Computed properties of Mg5STe2Se2 (Cm)

Mg5STe2Se2 was modelled from Cd5SSe4 (Imm2; itself made from CdSe by substitution) by replacing Cd by Mg, then replacing 50% of the Se by Te in an ordered pattern.

Structure relaxed by HSE06 in the program VASP. Also run on that structure: G0W0@r2SCAN (VASP).

Computing times, on virtual CPUs of a shared Intel Xeon server
Method | k-points | One run
HSE06 (VASP) | 4×4×4 | 6.7 min on 16 CPUs
r2SCAN (VASP) | 6×6×6 | 6 min on 2 CPUs
SCAN (VASP) | 6×6×6 | 6.5 min on 1 CPU
TASK (VASP) | 6×6×6 | 8 min on 1 CPU
DD-PBE0 (VASP) | 3×3×3 | 2.6 min on 4 CPUs
G0W0@r2SCAN (VASP) | 3×3×3 | 16 min on 16 CPUs
evGW0@r2SCAN (VASP) | 2×2×2 | 5.7 min on 16 CPUs
One run is the wall time to compute the 10-atom cell from scratch, at fixed geometry with those k-points, plus any analysis of its bands, orbitals and charges, which differs between methods. One run of DD-PBE0 (VASP) leaves out the run for its permittivity. Semilocal runs correct the energies, forces and stresses of HSE06 (VASP) for a coarse k-mesh, and a single run's time leaves them out.

The G0W0@r2SCAN gap is rough, as its basis and k-mesh aren't fully converged. Spin-orbit coupling is left out of the properties listed below, though the crystal holds Te. The formation energy's elemental references include the S8 molecule. The HSE06 k-mesh is coarse, which can put its gap about 0.05 eV off.

data_Mg5STe2Se2
_symmetry_space_group_name_H-M 'Cm'
_symmetry_Int_Tables_number 8
_cell_length_a 22.42
_cell_length_b 4.304
_cell_length_c 6.058
_cell_angle_alpha 90
_cell_angle_beta 105.68
_cell_angle_gamma 90
loop_
_atom_site_label
_atom_site_fract_x
_atom_site_fract_y
_atom_site_fract_z
S1 0.9987 0 0.7483
Se1 0.1982 0 0.9453
Te1 0.5945 0 0.3468
Se2 0.4033 0 0.1548
Te2 0.8053 0 0.5577
Mg1 0.7 0 0.7105
Mg2 0.0955 0 0.0636
Mg3 0.4926 0 0.5278
Mg4 0.9118 0 0.9255
Mg5 0.3001 0 0.2697

Property | Method and value
Band gap (eV) | HSE06 gives 2.88, G0W0@r2SCAN gives 3.62
Formation energy (eV/atom) | HSE06 gives −1.265
Volume per atom (Å³) | HSE06 gives 28.14

In HSE06 the gap is nearly direct; the valence edge is mainly Te p; the conduction edge is mainly Mg s, Te s and Se s. The self-consistent evGW0@r2SCAN in the program VASP gives a band gap of 3.66 eV. LDA in the program GPAW disagrees on the band gap, giving 1.81 eV. Local-orbital WC in the program GPAW disagrees on the band gap, giving 1.82 eV.

At 0 K, the machine-learned potential PET-MAD-S 1.6 finds no imaginary vibration in a supercell of 80 atoms. Its HSE06 energy of mixing from Mg5SSe4 and Mg5STe4 in the Imm2 structure is +10 meV/atom.